Relaxed structures: PdSb

Films of PdSb with (10-10) faces were cut to different thicknesses. Each has the bulk's composition, and bare surfaces. The in-plane lattice was held at the bulk's, and all atoms relaxed.

PdSb (P63/mmc), relaxed in LDA (VASP):
{"group": "P6_3/mmc", "cell": {"a": 4.063, "c": 5.531}, "sites": [["Pd", "2a", 0, 0, 0], ["Sb", "2c", "1/3", "2/3", 0.25]]}

The (10-10) surface of PdSb (P63/mmc), 3.5 Å film, relaxed in LDA (VASP):
4
Lattice="4.0635 0 0 0 5.5314 0 0 0 15.3459" pbc="T T F"
Sb 0 1.383 6.736
Pd 2.032 0 7.673
Pd 2.032 2.766 7.673
Sb 0 4.149 8.61

The (10-10) surface of PdSb (P63/mmc), 7.0 Å film, relaxed in LDA (VASP):
8
Lattice="4.0635 0 0 0 5.5314 0 0 0 18.8647" pbc="T T F"
Sb 0 1.383 6.663
Pd 2.032 0.024 7.787
Pd 2.032 2.742 7.787
Sb 0 4.149 8.705
Sb 2.032 1.383 10.16
Pd 0 2.789 11.078
Pd 0 5.508 11.078
Sb 2.032 4.149 12.201

The (10-10) surface of PdSb (P63/mmc), 10.6 Å film, relaxed in LDA (VASP):
12
Lattice="4.0635 0 0 0 5.5314 0 0 0 22.3836" pbc="T T F"
Sb 0 1.383 6.693
Pd 2.032 0.02 7.808
Pd 2.032 2.745 7.808
Sb 0 4.149 8.766
Sb 2.032 1.383 10.101
Pd 0 0 11.192
Pd 0 2.766 11.192
Sb 2.032 4.149 12.283
Sb 0 1.383 13.617
Pd 2.032 2.786 14.576
Pd 2.032 5.511 14.576
Sb 0 4.149 15.69

The (10-10) surface of PdSb (P63/mmc), 14.1 Å film, relaxed in LDA (VASP):
16
Lattice="4.0635 0 0 0 5.5314 0 0 0 25.9024" pbc="T T F"
Sb 0 1.383 6.662
Pd 2.032 0.015 7.806
Pd 2.032 2.751 7.806
Sb 0 4.149 8.791
Sb 2.032 1.383 10.085
Pd 0 2.774 11.204
Pd 0 5.523 11.204
Sb 2.032 4.149 12.369
Sb 0 1.383 13.534
Pd 2.032 0.008 14.698
Pd 2.032 2.758 14.698
Sb 0 4.149 15.818
Sb 2.032 1.383 17.112
Pd 0 2.781 18.097
Pd 0 5.516 18.097
Sb 2.032 4.149 19.241
